Hexagonal MgSrCu2 from first principles

MgSrCu2 was built from MgLaCu2 (P63/mmc) by replacing La by Sr.

How was it computed?
We optimised the atoms and lattice with plane-wave r2SCAN in our DFT code, keeping the symmetry. For comparison we relaxed it with PBEsol (our DFT code) and the machine-learned potential PET-OMat-S.

Computing times, on virtual CPUs of a shared AMD EPYC server
Method | k-points | One run
r2SCAN (our DFT code) | 9×9×4 | 61 s on 1 CPU
PBEsol (our DFT code) | 9×9×4 | 28 s on 1 CPU
MS-B86bl (VASP) | 9×9×4 | not given
HSE06 (our DFT code) | 7×7×3 | 65 s on 4 CPUs
HISS (our DFT code) | 7×7×3 | 71 s on 4 CPUs
PET-OMat-S | n/a | under 1 s on 1 CPU
One run is the wall time to compute the 8-atom cell from scratch, at fixed geometry with those k-points, plus any analysis of its bands, orbitals and charges, which differs between methods.

The cell's proportions changed by 23% as it relaxed. The resistivity is only the part that phonons cause in a perfect, ordered crystal, by the Boltzmann equation with harmonic phonons and no thermal expansion. In tests, half of 74 compounds measured 1.1 to 2 times r2SCAN's value, or 1.2 to 2.1 times PBEsol's, in part from their defects. A quarter measured more, carbides often several times as much, and a few about a third less than was computed. The mean over directions is the inverse of the mean conductivity, and is near a polycrystal's value. The density of states is a broadened average over interpolated bands, and can be 20% or more from the value at the Fermi level itself.

Where are the atoms?
Hexagonal, P63/mmc (No. 194), with a = 4.454 Å, c = 10.702 Å
Mg 2a (0, 0, 0)
Cu 4f (2/3, 1/3, 0.0350)
Sr 2c (1/3, 2/3, 1/4)

What is known of its stability?
At 0 K, r2SCAN finds no imaginary vibration in a supercell of 256 atoms.

What does the calculation predict?
Formation energy (eV/atom): r2SCAN gives −0.050, PBEsol gives −0.037, PET-OMat-S gives −0.094
Volume per atom (Å³): r2SCAN gives 22.98, PBEsol gives 22.27, PET-OMat-S gives 23.13
Resistivity from phonons at 300 K (mean over directions), in μΩ cm: r2SCAN gives 11.7, PBEsol gives 10.6
Bulk modulus (GPa): PBEsol gives 42, PET-OMat-S gives 37
Density of states at E_F (states/eV per atom): r2SCAN gives 0.44, PBEsol gives 0.46

It has no band gap in r2SCAN. It has none in HSE06 or HISS either.